Pb2Sn3HgTe6 (C2/m)

The starting structure is a calculated one from the Alexandria database (agm004603091).

We optimised the atoms and lattice with plane-wave r2SCAN in VASP, keeping the symmetry. For comparison we relaxed it with PBEsol (VASP) and the machine-learned potential PET-MAD-S 1.6.

Computing times, on virtual CPUs of a shared Intel Xeon server
Method | k-points | One run
r2SCAN (VASP) | 7×4×7 | not given
r2SCAN (GPAW) | 7×4×7 | 17 min on 8 CPUs
PBEsol (VASP) | 7×4×7 | not given
TM (VASP) | 7×4×7 | not given
PET-MAD-S 1.6 | n/a | under 1 s on 1 CPU
One run is the wall time to compute the 12-atom cell from scratch, at fixed geometry with those k-points, plus any analysis of its bands, orbitals and charges, which differs between methods.

The density of states is a broadened average over interpolated bands, and can be 20% or more from the value at the Fermi level itself. The k-mesh alone can make changes of about 3% in the density of states, so its trend here is hardly resolved.

The crystal is monoclinic, C2/m (No. 12), with a = 19.864 Å, b = 4.518 Å, c = 8.930 Å, β = 103.0°. Its sites are Sn 2c (0, 0, 1/2), 4i (0.3307, 0, 0.163); Te 4i (0.1636, 0, 0.589), 4i (0.1702, 0, 0.080), 4i (0.4998, 0, 0.246); Hg 2a (0, 0, 0); Pb 4i (0.6649, 0, 0.333).

At 0 K, PET-MAD-S 1.6 finds no imaginary vibration in a supercell of 24 atoms.

Method | Formation energy (eV/atom) | Volume per atom (Å³) | Bulk modulus (GPa) | Density of states within 0.4 eV of E_F (states/eV per atom)
r2SCAN | −0.298 | 32.54 | n/a | 0.29
PBEsol | −0.265 | 31.19 | n/a | 0.31
PET-MAD-S 1.6 | −0.323 | 32.82 | 38 | n/a

It has no band gap in r2SCAN.